Relaxed structures: CdZn5S6

A uniaxial stress strained CdZn5S6 along [11-20]. Positive strain is tensile. Indices refer to the conventional cell of the ordered crystal (R3). On the hexagonal axes of the simpler crystal in which Zn and Cd aren't told apart, [11-20] is of the type <10-10>. The atoms and the rest of the lattice relaxed, so that the only stress is the imposed one.

CdZn5S6 (R3), relaxed in HSE06 (VASP):
{"group": "R3", "cell": {"a": 6.733, "c": 19.074}, "sites": [["Cd", "3a", 0, 0, 0.1654], ["S", "3a", 0, 0, 0.2975], ["S", "3a", 0, 0, 0.6227], ["S", "3a", 0, 0, 0.9606], ["S", "9b", 0.0221, 0.6858, 0.4565], ["Zn", "3a", 0, 0, 0.4986], ["Zn", "3a", 0, 0, 0.8363], ["Zn", "9b", 0.0051, 0.6676, 0.3332]]}

CdZn5S6 (R3), relaxed in PBEsol (GPAW):
{"group": "R3", "cell": {"a": 6.647, "c": 18.862}, "sites": [["Cd", "3a", 0, 0, 0.1655], ["S", "3a", 0, 0, 0.2976], ["S", "3a", 0, 0, 0.6225], ["S", "3a", 0, 0, 0.9607], ["S", "9b", 0.0226, 0.686, 0.4563], ["Zn", "3a", 0, 0, 0.4986], ["Zn", "3a", 0, 0, 0.8367], ["Zn", "9b", 0.0051, 0.6673, 0.3332]]}

CdZn5S6 (R3), +1.5% uniaxial strain along [11-20], relaxed in HSE06 (VASP):
12
Lattice="3.4175 -1.9321 6.3388 0.0003 3.8639 6.3385 -3.4168 -1.9321 6.3384" pbc="T T T"
Cd 0.004 -0.001 3.136
S 0.018 0.001 5.658
S -1.016 -1.949 8.685
S 2.203 0.128 8.685
S -1.244 1.82 8.685
Zn -0.001 0.002 9.479
S 0.018 0 11.847
Zn -1.128 -1.902 12.67
Zn 2.249 -0.007 12.67
Zn -1.115 1.909 12.67
Zn 0 -0.003 15.898
S 0.018 -0.001 18.272

CdZn5S6 (R3), +1.5% uniaxial strain along [11-20], relaxed in PBEsol (GPAW):
12
Lattice="3.3733 -1.9071 6.268 0.0001 3.8142 6.268 -3.3731 -1.9071 6.2679" pbc="T T T"
Cd 0.004 -0.001 3.103
S 0.019 0.001 5.597
S -1.002 -1.925 8.586
S 2.174 0.129 8.585
S -1.231 1.796 8.585
Zn -0.001 0.003 9.374
S 0.018 0 11.71
Zn -1.111 -1.878 12.529
Zn 2.218 -0.005 12.529
Zn -1.103 1.883 12.529
Zn -0.001 -0.003 15.729
S 0.018 -0.001 18.07

CdZn5S6 (R3), +1.5% uniaxial strain along [11-20], relaxed in r2SCAN (VASP):
12
Lattice="3.3972 -1.9203 6.3081 0.0003 3.8407 6.308 -3.3964 -1.9202 6.3077" pbc="T T T"
Cd 0.004 0.002 3.114
S 0.019 0 5.634
S -0.997 -1.937 8.64
S 2.184 0.141 8.639
S -1.245 1.801 8.64
Zn 0 0.004 9.433
S 0.018 -0.001 11.784
Zn -1.121 -1.89 12.61
Zn 2.233 -0.01 12.611
Zn -1.105 1.895 12.61
Zn -0.001 -0.001 15.831
S 0.018 -0.002 18.189

CdZn5S6 (R3), +3% uniaxial strain along [11-20], relaxed in HSE06 (VASP):
12
Lattice="3.4685 -1.9216 6.319 0.0009 3.8428 6.3184 -3.4667 -1.9216 6.318" pbc="T T T"
Cd 0.008 -0.001 3.117
S 0.036 0.002 5.642
S -1.048 -1.938 8.663
S 2.218 0.126 8.662
S -1.279 1.81 8.662
Zn -0.001 0.004 9.446
S 0.035 0 11.814
Zn -1.143 -1.892 12.627
Zn 2.286 -0.007 12.627
Zn -1.127 1.9 12.626
Zn 0 -0.005 15.844
S 0.035 -0.001 18.219

CdZn5S6 (R3), +3% uniaxial strain along [11-20], relaxed in PBEsol (GPAW):
12
Lattice="3.4235 -1.8962 6.2477 0.0004 3.7924 6.2475 -3.4227 -1.8962 6.2472" pbc="T T T"
Cd 0.007 -0.001 3.084
S 0.037 0.002 5.581
S -1.034 -1.914 8.564
S 2.187 0.127 8.562
S -1.267 1.786 8.562
Zn -0.002 0.005 9.34
S 0.036 0 11.677
Zn -1.127 -1.867 12.485
Zn 2.254 -0.006 12.484
Zn -1.115 1.873 12.484
Zn -0.002 -0.005 15.673
S 0.036 -0.001 18.016

CdZn5S6 (R3), +3% uniaxial strain along [11-20], relaxed in r2SCAN (VASP):
12
Lattice="3.4475 -1.9098 6.2877 0.0006 3.8188 6.2872 -3.4465 -1.9099 6.2871" pbc="T T T"
Cd 0.009 0.002 3.093
S 0.036 -0.001 5.617
S -1.028 -1.925 8.617
S 2.198 0.14 8.615
S -1.282 1.792 8.616
Zn -0.002 0.008 9.4
S 0.034 -0.003 11.751
Zn -1.137 -1.882 12.565
Zn 2.267 -0.014 12.566
Zn -1.118 1.884 12.565
Zn -0.001 -0.003 15.777
S 0.034 -0.005 18.135

CdZn5S6 (R3), +4.5% uniaxial strain along [11-20], relaxed in HSE06 (VASP):
12
Lattice="3.5199 -1.9119 6.2982 0.0017 3.8234 6.2972 -3.5163 -1.9117 6.2963" pbc="T T T"
Cd 0.01 -0.001 3.098
S 0.052 0.003 5.625
S -1.078 -1.928 8.639
S 2.235 0.125 8.638
S -1.312 1.802 8.637
Zn -0.002 0.005 9.411
S 0.051 0 11.779
Zn -1.158 -1.882 12.581
Zn 2.323 -0.008 12.582
Zn -1.138 1.892 12.58
Zn 0.001 -0.007 15.786
S 0.052 -0.001 18.162

CdZn5S6 (R3), +4.5% uniaxial strain along [11-20], relaxed in PBEsol (GPAW):
12
Lattice="3.4738 -1.8861 6.2259 0.0008 3.7721 6.2254 -3.4721 -1.8861 6.2249" pbc="T T T"
Cd 0.011 -0.002 3.064
S 0.053 0.003 5.563
S -1.066 -1.903 8.539
S 2.202 0.125 8.537
S -1.302 1.776 8.537
Zn -0.003 0.008 9.304
S 0.052 0 11.641
Zn -1.143 -1.857 12.437
Zn 2.29 -0.006 12.437
Zn -1.128 1.865 12.436
Zn -0.002 -0.008 15.613
S 0.052 -0.002 17.957

CdZn5S6 (R3), +4.5% uniaxial strain along [11-20], relaxed in r2SCAN (VASP):
12
Lattice="3.498 -1.9005 6.2652 0.0011 3.7989 6.2639 -3.4965 -1.9009 6.2642" pbc="T T T"
Cd 0.013 0 3.072
S 0.052 -0.001 5.598
S -1.059 -1.916 8.592
S 2.213 0.138 8.591
S -1.317 1.782 8.588
Zn -0.004 0.012 9.362
S 0.049 -0.005 11.713
Zn -1.153 -1.873 12.517
Zn 2.303 -0.017 12.514
Zn -1.129 1.874 12.515
Zn -0.001 -0.006 15.717
S 0.05 -0.007 18.075

CdZn5S6 (R3), +4.5% uniaxial strain along [11-20], other dimensions held, relaxed in HSE06 (VASP):
12
Lattice="3.5181 -1.9437 6.3585 0 3.8874 6.3585 -3.5181 -1.9437 6.3585" pbc="T T T"
Cd 0.006 -0.001 3.134
S 0.035 0.003 5.679
S -1.069 -1.959 8.722
S 2.248 0.125 8.721
S -1.296 1.833 8.721
Zn -0.004 0.003 9.504
S 0.033 0 11.894
Zn -1.162 -1.914 12.706
Zn 2.321 -0.009 12.707
Zn -1.141 1.925 12.705
Zn -0.004 -0.005 15.933
S 0.032 -0.001 18.333

CdZn5S6 (R3), +4.5% uniaxial strain along [11-20], other dimensions held, relaxed in PBEsol (GPAW):
12
Lattice="3.4729 -1.9188 6.2872 0 3.8375 6.2872 -3.4729 -1.9188 6.2872" pbc="T T T"
Cd 0.007 -0.001 3.1
S 0.037 0.002 5.618
S -1.054 -1.934 8.623
S 2.218 0.125 8.621
S -1.283 1.809 8.621
Zn -0.004 0.005 9.398
S 0.035 0 11.758
Zn -1.145 -1.89 12.563
Zn 2.289 -0.007 12.563
Zn -1.13 1.898 12.562
Zn -0.003 -0.005 15.761
S 0.034 -0.001 18.128

CdZn5S6 (R3), +4.5% uniaxial strain along [11-20], other dimensions held, relaxed in r2SCAN (VASP):
12
Lattice="3.4972 -1.9322 6.3264 0 3.8643 6.3264 -3.4972 -1.9322 6.3264" pbc="T T T"
Cd 0.007 -0.001 3.111
S 0.037 0.002 5.655
S -1.049 -1.948 8.675
S 2.228 0.136 8.674
S -1.299 1.813 8.673
Zn -0.006 0.006 9.455
S 0.034 -0.001 11.829
Zn -1.154 -1.901 12.644
Zn 2.304 -0.011 12.642
Zn -1.13 1.911 12.642
Zn -0.004 -0.004 15.863
S 0.033 -0.002 18.246
